Relaxed structures: Ga4Te2SeS

In Ga4Te2SeS, one Ga atom in 16 (site 4 of 4) was replaced by Si, Zn or Sn. All runs used one cell of 32 atoms, in which the atoms and the lattice relaxed.

Si substituting for Ga (site 4 of 4) in Ga4Te2SeS (P3m1), 1 in 16, relaxed in PBE+D3(BJ) (GPAW):
{"group": "P3m1", "cell": {"a": 7.793, "c": 16.13}, "sites": [["Ga", "1a", 0, 0, 0.1761], ["Ga", "1c", "2/3", "1/3", 0.6779], ["Ga", "1c", "2/3", "1/3", 0.8311], ["Ga", "3d", 0.1664, 0.3328, 0.6782], ["Ga", "3d", 0.1664, 0.3329, 0.8311], ["Ga", "3d", 0.5037, 0.0073, 0.1705], ["Ga", "3d", 0.5067, 0.0135, 0.3221], ["S", "1a", 0, 0, 0.8901], ["S", "3d", 0.0004, 0.5002, 0.8897], ["Se", "1a", 0, 0, 0.6077], ["Se", "3d", 0.0007, 0.5004, 0.6081], ["Si", "1a", 0, 0, 0.3298], ["Te", "1c", "2/3", "1/3", 0.0811], ["Te", "1c", "2/3", "1/3", 0.4163], ["Te", "3d", 0.1651, 0.3302, 0.09], ["Te", "3d", 0.1662, 0.3324, 0.407]]}

Zn substituting for Ga (site 4 of 4) in Ga4Te2SeS (P3m1), 1 in 16, relaxed in PBE+D3(BJ) (GPAW):
{"group": "P3m1", "cell": {"a": 7.728, "c": 16.243}, "sites": [["Ga", "1a", 0, 0, 0.1787], ["Ga", "1c", "2/3", "1/3", 0.6784], ["Ga", "1c", "2/3", "1/3", 0.8298], ["Ga", "3d", 0.0068, 0.5034, 0.1734], ["Ga", "3d", 0.0081, 0.504, 0.324], ["Ga", "3d", 0.1669, 0.3338, 0.6782], ["Ga", "3d", 0.1669, 0.3338, 0.8297], ["S", "1a", 0, 0, 0.8891], ["S", "3d", 0.5001, 0.0002, 0.8897], ["Se", "1a", 0, 0, 0.6083], ["Se", "3d", 0.5002, 0.0004, 0.608], ["Te", "1c", "2/3", "1/3", 0.0903], ["Te", "1c", "2/3", "1/3", 0.4048], ["Te", "3d", 0.1654, 0.3307, 0.0848], ["Te", "3d", 0.1657, 0.3313, 0.4107], ["Zn", "1a", 0, 0, 0.325]]}

Sn substituting for Ga (site 4 of 4) in Ga4Te2SeS (P3m1), 1 in 16, relaxed in PBE+D3(BJ) (GPAW):
{"group": "P3m1", "cell": {"a": 7.833, "c": 16.2}, "sites": [["Ga", "1a", 0, 0, 0.1544], ["Ga", "1c", "2/3", "1/3", 0.679], ["Ga", "1c", "2/3", "1/3", 0.8313], ["Ga", "3d", 0.1663, 0.3326, 0.6792], ["Ga", "3d", 0.1663, 0.3327, 0.8316], ["Ga", "3d", 0.501, 0.0021, 0.1727], ["Ga", "3d", 0.5011, 0.0022, 0.3247], ["S", "1a", 0, 0, 0.89], ["S", "3d", 0.5003, 0.0005, 0.8891], ["Se", "1a", 0, 0, 0.6095], ["Se", "3d", 0, 0.5, 0.6102], ["Sn", "1a", 0, 0, 0.3193], ["Te", "1c", "2/3", "1/3", 0.0873], ["Te", "1c", "2/3", "1/3", 0.4111], ["Te", "3d", 0.1719, 0.3437, 0.414], ["Te", "3d", 0.1722, 0.3443, 0.0845]]}
